Computed properties of W2Mo2S3Te5 (Pm)

The starting structure is that of MoTe2 (P6_3/mmc), with 3/8 of the Te replaced by S and 1/2 of the Mo replaced by W in one ordered arrangement.

Method
We optimised the atoms and lattice with plane-wave rev-vdW-DF2 in VASP, keeping the symmetry. We then ran the hybrid PBE0@PBE (GPAW), GLLB-SC (GPAW) and r2SCAN+rVV10 (VASP) on the result.

Computing times, on virtual CPUs of a shared server
Method | k-points | One run
rev-vdW-DF2 (VASP) | 5×8×2 | not given
GLLB-SC (GPAW) | 5×8×2 | 4.4 min on 2 CPUs
r2SCAN+rVV10 (VASP) | 5×8×2 | not given
PBE0@PBE (GPAW) | 3×4×1 | 2.1 min on 2 CPUs
One run is the wall time to compute the 12-atom cell from scratch, at fixed geometry with those k-points, plus any analysis of its bands, orbitals and charges, which differs between methods.

The PBE0@PBE k-mesh misses a band edge, which was reached by a step of 0.33 eV along the rev-vdW-DF2 bands. Spin-orbit coupling is left out of the properties listed below, though the crystal holds Te and W. The formation energy's elemental references include the S8 molecule. In GLLB-SC, the conduction edge lies off the points of symmetry and was only roughly located, which at times puts the electron mass 10% or more off.

Structure
Monoclinic, Pm (No. 6), with a = 5.861 Å, b = 3.388 Å, c = 13.582 Å, β = 90.0°
S 1b (0.836, 1/2, 0.3676), 1a (0.332, 0, 0.1499), 1a (0.330, 0, 0.3735)
Mo 1a (0.659, 0, 0.2610), 1a (0.332, 0, 0.7440)
Te 1a (0.666, 0, 0.6061), 1b (0.833, 1/2, 0.1219), 1a (0.665, 0, 0.8818), 1b (0.167, 1/2, 0.6055), 1b (0.170, 1/2, 0.8831)
W 1b (0.835, 1/2, 0.7446), 1b (0.174, 1/2, 0.2610)

Properties
Property | Method and value
Band gap (eV) | rev-vdW-DF2 gives 0.27, PBE0@PBE gives 1.44, GLLB-SC gives 0.30, r2SCAN+rVV10 gives 0.36
Formation energy (eV/atom) | rev-vdW-DF2 gives −0.417
Volume per atom (Å³) | rev-vdW-DF2 gives 22.48
Harmonic-mean electron mass (m_e) | GLLB-SC gives 0.545